Relaxed structures: C18H4F4N4S4

Hydrostatic pressure was applied to C18H4F4N4S4. The atoms and the lattice relaxed at each pressure.

C18H4F4N4S4 (P-1), relaxed in r2SCAN+D3(BJ) (our DFT code):
{"group": "P-1", "cell": {"a": 3.99, "b": 6.575, "c": 16.017, "alpha": 81.86, "beta": 88.3, "gamma": 78.58}, "sites": [["C", "2i", 0.0439, 0.5346, 0.6247], ["C", "2i", 0.0699, 0.0973, 0.3599], ["C", "2i", 0.0777, 0.7422, 0.5971], ["C", "2i", 0.0871, 0.9706, 0.9654], ["C", "2i", 0.1357, 0.5153, 0.3038], ["C", "2i", 0.2561, 0.143, 0.286], ["C", "2i", 0.2864, 0.3542, 0.2575], ["C", "2i", 0.4074, 0.7512, 0.8555], ["C", "2i", 0.4296, 0.9644, 0.826], ["F", "2i", 0.197, 0.3865, 0.5794], ["F", "2i", 0.2621, 0.7788, 0.5277], ["H", "2i", 0.0427, 0.9386, 0.3824], ["H", "2i", 0.1664, 0.6745, 0.2826], ["N", "2i", 0.4053, 0.9841, 0.2427], ["N", "2i", 0.4588, 0.4031, 0.1852], ["S", "2i", 0.1973, 0.7072, 0.9513], ["S", "2i", 0.2205, 0.1518, 0.887]]}

C18H4F4N4S4 (P-1), relaxed in r2SCAN+rVV10 (our DFT code):
{"group": "P-1", "cell": {"a": 3.988, "b": 6.538, "c": 15.852, "alpha": 82.12, "beta": 89.21, "gamma": 78.46}, "sites": [["C", "2i", 0.0436, 0.5334, 0.6234], ["C", "2i", 0.0723, 0.0964, 0.3606], ["C", "2i", 0.0773, 0.7421, 0.5963], ["C", "2i", 0.0855, 0.9708, 0.965], ["C", "2i", 0.1376, 0.5167, 0.3055], ["C", "2i", 0.2599, 0.1423, 0.2871], ["C", "2i", 0.2898, 0.3547, 0.2591], ["C", "2i", 0.4037, 0.751, 0.8541], ["C", "2i", 0.4253, 0.9653, 0.8251], ["F", "2i", 0.1995, 0.3844, 0.578], ["F", "2i", 0.2647, 0.7787, 0.5275], ["H", "2i", 0.0448, 0.9367, 0.3827], ["H", "2i", 0.1685, 0.6768, 0.2845], ["N", "2i", 0.4097, 0.9826, 0.2434], ["N", "2i", 0.4627, 0.4042, 0.1869], ["S", "2i", 0.1947, 0.7062, 0.9502], ["S", "2i", 0.2157, 0.1537, 0.8865]]}

C18H4F4N4S4 (P-1), at 1 GPa, relaxed in HSE06+D3 (VASP):
{"group": "P-1", "cell": {"a": 4.227, "b": 6.456, "c": 15.061, "alpha": 98.24, "beta": 90.62, "gamma": 102.35}, "sites": [["C", "2i", 0.0483, 0.4881, 0.6257], ["C", "2i", 0.0655, 0.8876, 0.36], ["C", "2i", 0.0865, 0.2782, 0.5984], ["C", "2i", 0.0867, 0.0311, 0.9651], ["C", "2i", 0.1401, 0.4657, 0.3046], ["C", "2i", 0.2574, 0.845, 0.287], ["C", "2i", 0.2919, 0.632, 0.2588], ["C", "2i", 0.4005, 0.2572, 0.8544], ["C", "2i", 0.4292, 0.041, 0.8253], ["F", "2i", 0.2056, 0.6428, 0.5818], ["F", "2i", 0.28, 0.2446, 0.5307], ["H", "2i", 0.035, 0.0481, 0.3828], ["H", "2i", 0.1775, 0.3055, 0.2838], ["N", "2i", 0.4043, 0.0082, 0.2434], ["N", "2i", 0.4678, 0.5849, 0.1867], ["S", "2i", 0.1855, 0.2983, 0.95], ["S", "2i", 0.2283, 0.8502, 0.887]]}

C18H4F4N4S4 (P-1), at 1 GPa, relaxed in rVV10 (our DFT code):
{"group": "P-1", "cell": {"a": 4.204, "b": 6.384, "c": 14.862, "alpha": 98.11, "beta": 92.62, "gamma": 101.79}, "sites": [["C", "2i", 0.0554, 0.4877, 0.6237], ["C", "2i", 0.0568, 0.8936, 0.3608], ["C", "2i", 0.0863, 0.0305, 0.9648], ["C", "2i", 0.0956, 0.2742, 0.5973], ["C", "2i", 0.1347, 0.4631, 0.307], ["C", "2i", 0.2509, 0.8486, 0.2883], ["C", "2i", 0.2863, 0.6307, 0.2606], ["C", "2i", 0.4046, 0.2586, 0.853], ["C", "2i", 0.4323, 0.0385, 0.8241], ["F", "2i", 0.214, 0.6448, 0.5789], ["F", "2i", 0.2932, 0.2381, 0.5298], ["H", "2i", 0.0249, 0.057, 0.3831], ["H", "2i", 0.1752, 0.3004, 0.287], ["N", "2i", 0.3997, 0.0141, 0.2447], ["N", "2i", 0.463, 0.5805, 0.1883], ["S", "2i", 0.1884, 0.3042, 0.9498], ["S", "2i", 0.2268, 0.8427, 0.8858]]}

C18H4F4N4S4 (P-1), at 1 GPa, relaxed in r2SCAN+D3(BJ) (our DFT code):
{"group": "P-1", "cell": {"a": 4.207, "b": 6.379, "c": 14.798, "alpha": 97.58, "beta": 92.81, "gamma": 102.61}, "sites": [["C", "2i", 0.0526, 0.4895, 0.6239], ["C", "2i", 0.0655, 0.8909, 0.3596], ["C", "2i", 0.0846, 0.0308, 0.9645], ["C", "2i", 0.0888, 0.2767, 0.5982], ["C", "2i", 0.1362, 0.4625, 0.3074], ["C", "2i", 0.2578, 0.8467, 0.2876], ["C", "2i", 0.2902, 0.63, 0.2608], ["C", "2i", 0.3997, 0.2587, 0.8522], ["C", "2i", 0.4266, 0.0396, 0.8246], ["F", "2i", 0.2118, 0.6442, 0.5792], ["F", "2i", 0.2825, 0.2426, 0.5316], ["H", "2i", 0.0364, 0.0533, 0.3812], ["H", "2i", 0.1723, 0.3005, 0.2876], ["N", "2i", 0.407, 0.0118, 0.2435], ["N", "2i", 0.4665, 0.5811, 0.1894], ["S", "2i", 0.1822, 0.3017, 0.9474], ["S", "2i", 0.2231, 0.8456, 0.8872]]}

C18H4F4N4S4 (P-1), at 1 GPa, relaxed in r2SCAN+rVV10 (our DFT code):
{"group": "P-1", "cell": {"a": 4.187, "b": 6.362, "c": 14.734, "alpha": 97.46, "beta": 93.25, "gamma": 102.55}, "sites": [["C", "2i", 0.0536, 0.489, 0.6231], ["C", "2i", 0.0653, 0.8923, 0.3602], ["C", "2i", 0.0841, 0.0305, 0.9643], ["C", "2i", 0.09, 0.2756, 0.5976], ["C", "2i", 0.1361, 0.4627, 0.3083], ["C", "2i", 0.2585, 0.8479, 0.2883], ["C", "2i", 0.2908, 0.6306, 0.2617], ["C", "2i", 0.3989, 0.2584, 0.8515], ["C", "2i", 0.4254, 0.0387, 0.824], ["F", "2i", 0.2144, 0.644, 0.5784], ["F", "2i", 0.2854, 0.2415, 0.5314], ["H", "2i", 0.0356, 0.0554, 0.3816], ["H", "2i", 0.1727, 0.3002, 0.2886], ["N", "2i", 0.4082, 0.0133, 0.2441], ["N", "2i", 0.4673, 0.5811, 0.1903], ["S", "2i", 0.1817, 0.302, 0.9469], ["S", "2i", 0.2213, 0.8443, 0.8869]]}

C18H4F4N4S4 (P-1), at 2 GPa, relaxed in HSE06+D3 (VASP):
{"group": "P-1", "cell": {"a": 4.168, "b": 6.341, "c": 14.841, "alpha": 97.93, "beta": 92.11, "gamma": 102.36}, "sites": [["C", "2i", 0.0542, 0.4934, 0.6248], ["C", "2i", 0.0672, 0.8891, 0.3613], ["C", "2i", 0.0861, 0.0311, 0.9648], ["C", "2i", 0.0894, 0.2795, 0.5976], ["C", "2i", 0.136, 0.4593, 0.306], ["C", "2i", 0.2595, 0.8452, 0.2883], ["C", "2i", 0.291, 0.6282, 0.2601], ["C", "2i", 0.4005, 0.26, 0.8536], ["C", "2i", 0.4263, 0.0397, 0.8244], ["F", "2i", 0.2165, 0.6506, 0.5813], ["F", "2i", 0.2855, 0.245, 0.5304], ["H", "2i", 0.0389, 0.0525, 0.3842], ["H", "2i", 0.1735, 0.2965, 0.2853], ["N", "2i", 0.4086, 0.0111, 0.2446], ["N", "2i", 0.4662, 0.5795, 0.1878], ["S", "2i", 0.1874, 0.3027, 0.9495], ["S", "2i", 0.2242, 0.8461, 0.8866]]}

C18H4F4N4S4 (P-1), at 2 GPa, relaxed in rVV10 (our DFT code):
{"group": "P-1", "cell": {"a": 4.149, "b": 6.298, "c": 14.718, "alpha": 97.84, "beta": 93.7, "gamma": 101.76}, "sites": [["C", "2i", 0.0588, 0.4919, 0.6227], ["C", "2i", 0.0595, 0.8945, 0.3621], ["C", "2i", 0.0853, 0.0305, 0.9644], ["C", "2i", 0.0968, 0.2754, 0.5964], ["C", "2i", 0.1322, 0.458, 0.3081], ["C", "2i", 0.2539, 0.8486, 0.2896], ["C", "2i", 0.2863, 0.6275, 0.2617], ["C", "2i", 0.4035, 0.2608, 0.8523], ["C", "2i", 0.4289, 0.0375, 0.8233], ["F", "2i", 0.2212, 0.6509, 0.5783], ["F", "2i", 0.2975, 0.2387, 0.5295], ["H", "2i", 0.0286, 0.06, 0.3844], ["H", "2i", 0.1731, 0.2934, 0.2881], ["N", "2i", 0.4045, 0.0161, 0.2459], ["N", "2i", 0.4624, 0.5761, 0.1892], ["S", "2i", 0.1888, 0.3072, 0.9493], ["S", "2i", 0.2224, 0.8396, 0.8853]]}

C18H4F4N4S4 (P-1), at 2 GPa, relaxed in r2SCAN+D3(BJ) (our DFT code):
{"group": "P-1", "cell": {"a": 4.147, "b": 6.279, "c": 14.652, "alpha": 97.37, "beta": 93.89, "gamma": 102.54}, "sites": [["C", "2i", 0.0574, 0.4941, 0.6231], ["C", "2i", 0.0678, 0.8923, 0.3611], ["C", "2i", 0.0839, 0.0307, 0.9642], ["C", "2i", 0.0907, 0.2778, 0.5972], ["C", "2i", 0.1327, 0.4567, 0.3083], ["C", "2i", 0.2604, 0.847, 0.289], ["C", "2i", 0.2897, 0.6266, 0.2619], ["C", "2i", 0.399, 0.2612, 0.8515], ["C", "2i", 0.4235, 0.0384, 0.8236], ["F", "2i", 0.2214, 0.6511, 0.5789], ["F", "2i", 0.287, 0.2429, 0.5311], ["H", "2i", 0.0403, 0.0573, 0.383], ["H", "2i", 0.1687, 0.2925, 0.2884], ["N", "2i", 0.4116, 0.0143, 0.2449], ["N", "2i", 0.4657, 0.5763, 0.1903], ["S", "2i", 0.1831, 0.3053, 0.9471], ["S", "2i", 0.2191, 0.8419, 0.8866]]}

C18H4F4N4S4 (P-1), at 2 GPa, relaxed in r2SCAN+rVV10 (our DFT code):
{"group": "P-1", "cell": {"a": 4.133, "b": 6.268, "c": 14.595, "alpha": 97.25, "beta": 94.3, "gamma": 102.5}, "sites": [["C", "2i", 0.0578, 0.4937, 0.6225], ["C", "2i", 0.0681, 0.8934, 0.3615], ["C", "2i", 0.0834, 0.0305, 0.964], ["C", "2i", 0.0912, 0.277, 0.5968], ["C", "2i", 0.1329, 0.457, 0.3091], ["C", "2i", 0.2612, 0.8479, 0.2895], ["C", "2i", 0.2905, 0.6272, 0.2626], ["C", "2i", 0.398, 0.2609, 0.8509], ["C", "2i", 0.4224, 0.0378, 0.8233], ["F", "2i", 0.223, 0.6509, 0.5783], ["F", "2i", 0.2889, 0.2421, 0.531], ["H", "2i", 0.04, 0.0589, 0.3832], ["H", "2i", 0.1694, 0.2923, 0.2892], ["N", "2i", 0.4125, 0.0155, 0.2453], ["N", "2i", 0.4667, 0.5763, 0.191], ["S", "2i", 0.1823, 0.3055, 0.9467], ["S", "2i", 0.2177, 0.8409, 0.8864]]}

C18H4F4N4S4 (P-1), at 3 GPa, relaxed in HSE06+D3 (VASP):
{"group": "P-1", "cell": {"a": 4.127, "b": 6.253, "c": 14.663, "alpha": 97.61, "beta": 93.3, "gamma": 102.23}, "sites": [["C", "2i", 0.0581, 0.4971, 0.6242], ["C", "2i", 0.0692, 0.8905, 0.3622], ["C", "2i", 0.0855, 0.0311, 0.9645], ["C", "2i", 0.0909, 0.2801, 0.597], ["C", "2i", 0.1331, 0.4545, 0.307], ["C", "2i", 0.2615, 0.8454, 0.2893], ["C", "2i", 0.2905, 0.6253, 0.2611], ["C", "2i", 0.4002, 0.2623, 0.8529], ["C", "2i", 0.4241, 0.0387, 0.8239], ["F", "2i", 0.2241, 0.6561, 0.5809], ["F", "2i", 0.2891, 0.2448, 0.5303], ["H", "2i", 0.0426, 0.0561, 0.3852], ["H", "2i", 0.1707, 0.2897, 0.2864], ["N", "2i", 0.4119, 0.0132, 0.2454], ["N", "2i", 0.4653, 0.5753, 0.1886], ["S", "2i", 0.188, 0.3059, 0.9492], ["S", "2i", 0.2212, 0.843, 0.8863]]}

C18H4F4N4S4 (P-1), at 3 GPa, relaxed in rVV10 (our DFT code):
{"group": "P-1", "cell": {"a": 4.108, "b": 6.225, "c": 14.613, "alpha": 97.58, "beta": 94.59, "gamma": 101.75}, "sites": [["C", "2i", 0.0616, 0.4954, 0.6224], ["C", "2i", 0.0632, 0.8955, 0.363], ["C", "2i", 0.0845, 0.0304, 0.9641], ["C", "2i", 0.0963, 0.2762, 0.5959], ["C", "2i", 0.1303, 0.4538, 0.3088], ["C", "2i", 0.257, 0.8486, 0.2904], ["C", "2i", 0.2871, 0.625, 0.2625], ["C", "2i", 0.4021, 0.2627, 0.8517], ["C", "2i", 0.4258, 0.0368, 0.8228], ["F", "2i", 0.2289, 0.6561, 0.5784], ["F", "2i", 0.2981, 0.2388, 0.5293], ["H", "2i", 0.0341, 0.0628, 0.3854], ["H", "2i", 0.1706, 0.2875, 0.2887], ["N", "2i", 0.4088, 0.0179, 0.2466], ["N", "2i", 0.4629, 0.5725, 0.1899], ["S", "2i", 0.1883, 0.3098, 0.9489], ["S", "2i", 0.2191, 0.8369, 0.8851]]}

C18H4F4N4S4 (P-1), at 3 GPa, relaxed in r2SCAN+D3(BJ) (our DFT code):
{"group": "P-1", "cell": {"a": 4.107, "b": 6.203, "c": 14.514, "alpha": 97.08, "beta": 94.8, "gamma": 102.44}, "sites": [["C", "2i", 0.0618, 0.4996, 0.6227], ["C", "2i", 0.0692, 0.8916, 0.3623], ["C", "2i", 0.0836, 0.0309, 0.9639], ["C", "2i", 0.0927, 0.2806, 0.5965], ["C", "2i", 0.1294, 0.4508, 0.3089], ["C", "2i", 0.2616, 0.8457, 0.29], ["C", "2i", 0.2888, 0.6227, 0.2627], ["C", "2i", 0.3989, 0.2639, 0.851], ["C", "2i", 0.422, 0.0385, 0.8231], ["F", "2i", 0.2299, 0.6586, 0.579], ["F", "2i", 0.2908, 0.2454, 0.5307], ["H", "2i", 0.0431, 0.0585, 0.3845], ["H", "2i", 0.1653, 0.2848, 0.2888], ["N", "2i", 0.4139, 0.015, 0.2458], ["N", "2i", 0.4647, 0.5716, 0.1908], ["S", "2i", 0.1835, 0.3084, 0.9469], ["S", "2i", 0.2173, 0.8397, 0.8863]]}

C18H4F4N4S4 (P-1), at 3 GPa, relaxed in r2SCAN+rVV10 (our DFT code):
{"group": "P-1", "cell": {"a": 4.099, "b": 6.195, "c": 14.461, "alpha": 97.05, "beta": 95.14, "gamma": 102.48}, "sites": [["C", "2i", 0.0621, 0.4989, 0.6223], ["C", "2i", 0.0689, 0.8928, 0.3625], ["C", "2i", 0.0833, 0.0307, 0.9638], ["C", "2i", 0.0934, 0.2797, 0.5963], ["C", "2i", 0.1298, 0.4513, 0.3095], ["C", "2i", 0.2621, 0.8467, 0.2903], ["C", "2i", 0.2895, 0.6234, 0.2631], ["C", "2i", 0.3981, 0.2635, 0.8505], ["C", "2i", 0.4213, 0.0378, 0.8228], ["F", "2i", 0.2308, 0.658, 0.5785], ["F", "2i", 0.2926, 0.2445, 0.5306], ["H", "2i", 0.0421, 0.06, 0.3845], ["H", "2i", 0.1665, 0.2851, 0.2896], ["N", "2i", 0.4145, 0.0161, 0.2461], ["N", "2i", 0.4655, 0.5717, 0.1914], ["S", "2i", 0.1826, 0.3085, 0.9465], ["S", "2i", 0.2164, 0.8388, 0.8862]]}
